Relaxed structures: KBr

Hydrostatic pressure was applied to KBr. The atoms and the lattice relaxed at each pressure.

KBr (Pm-3m), relaxed in LDA (VASP):
{"group": "Pm-3m", "cell": {"a": 3.833}, "sites": [["Br", "1b", 0.5, 0.5, 0.5], ["K", "1a", 0, 0, 0]]}

KBr (Pm-3m), at 2 GPa, relaxed in PBEsol (ABINIT):
{"group": "Pm-3m", "cell": {"a": 3.82}, "sites": [["Br", "1b", 0.5, 0.5, 0.5], ["K", "1a", 0, 0, 0]]}

KBr (Pm-3m), at 2 GPa, relaxed in LDA (VASP):
{"group": "Pm-3m", "cell": {"a": 3.746}, "sites": [["Br", "1b", 0.5, 0.5, 0.5], ["K", "1a", 0, 0, 0]]}

KBr (Pm-3m), at 4 GPa, relaxed in PBEsol (ABINIT):
{"group": "Pm-3m", "cell": {"a": 3.741}, "sites": [["Br", "1b", 0.5, 0.5, 0.5], ["K", "1a", 0, 0, 0]]}

KBr (Pm-3m), at 4 GPa, relaxed in LDA (VASP):
{"group": "Pm-3m", "cell": {"a": 3.681}, "sites": [["Br", "1b", 0.5, 0.5, 0.5], ["K", "1a", 0, 0, 0]]}

KBr (Pm-3m), at 8 GPa, relaxed in PBEsol (ABINIT):
{"group": "Pm-3m", "cell": {"a": 3.63}, "sites": [["Br", "1b", 0.5, 0.5, 0.5], ["K", "1a", 0, 0, 0]]}

KBr (Pm-3m), at 8 GPa, relaxed in LDA (VASP):
{"group": "Pm-3m", "cell": {"a": 3.585}, "sites": [["Br", "1b", 0.5, 0.5, 0.5], ["K", "1a", 0, 0, 0]]}
